Computed properties of Hf3CB2 (I4/mmm)

Hf3CB2 was derived from Hf3CN2 (I4/mmm; itself made from HfN by substitution) by replacing N by B.

The geometry is from r2SCAN (our DFT code, 500 eV cutoff) under symmetry constraints. Values from PBEsol (our DFT code) follow a separate relaxation.

Computing times, on virtual CPUs of a shared AMD EPYC server
Method | k-points | One run
r2SCAN (our DFT code) | 11×11×11 | 80 s on 1 CPU
PBEsol (our DFT code) | 11×11×11 | 42 s on 1 CPU
rSCAN (VASP) | 11×11×11 | not given
HSE06 (our DFT code) | 9×9×9 | 45 s on 8 CPUs
One run is the wall time to compute the 6-atom cell from scratch, at fixed geometry with those k-points, plus any analysis of its bands, orbitals and charges, which differs between methods.

The formation energy's elemental references include diamond-cubic C. The plasma energy is the unscreened one, from the bands' slopes on the Fermi surface, which was sampled on a fine grid of its own, and not on the k-mesh. It is not the plasmon's energy, which is shifted by transitions between bands. Among metals that have been measured, Drude fits to optical data mostly come within 10% of such values for simple and noble metals. They are up to about 40% lower for transition metals and their compounds, and lower still for strongly correlated ones. The mean over directions is a root mean square. Spin-orbit coupling can matter with Hf: in tests on metals with 5d elements, it lowered the plasma energy by 5% typically and 17% at most. The resistivity is only the part that phonons cause in a perfect, ordered crystal, by the Boltzmann equation with harmonic phonons and no thermal expansion. In tests, half of 74 compounds measured 1.1 to 2 times r2SCAN's value, or 1.2 to 2.1 times PBEsol's, in part from their defects. A quarter measured more, carbides often several times as much, and a few about a third less than was computed. Spin-orbit coupling is left out, and can matter with Hf: in tests with Ta, W, Re, Ir and Pt, leaving it out put the resistivity 4 to 36% low. The mean over directions is the inverse of the mean conductivity, and is near a polycrystal's value.

Property | r2SCAN | PBEsol
Formation energy (eV/atom) | −0.679 | −0.614
Volume per atom (Å³) | 13.46 | 13.16
Resistivity from phonons at 300 K (mean over directions), in μΩ cm | 9.2 | 8.4
Drude plasma energy (mean over directions), in eV | 6.25 | 6.19

It has no band gap in r2SCAN, and the states at the Fermi level are mainly Hf d and B p. It has none in HSE06 either.

At 0 K, r2SCAN finds no imaginary vibration in a supercell of 384 atoms.

The crystal is tetragonal (I4/mmm). Its primitive cell in fractional coordinates:
a, b, c = 3.369, 3.369, 7.504 Å; α, β, γ = 102.97°, 77.03°, 90°
C 0.5 0.5 0
B 0.1663 0.8337 0.6674
B 0.8337 0.1663 0.3326
Hf 0 0 0
Hf 0.6626 0.3374 0.6749
Hf 0.3374 0.6626 0.3251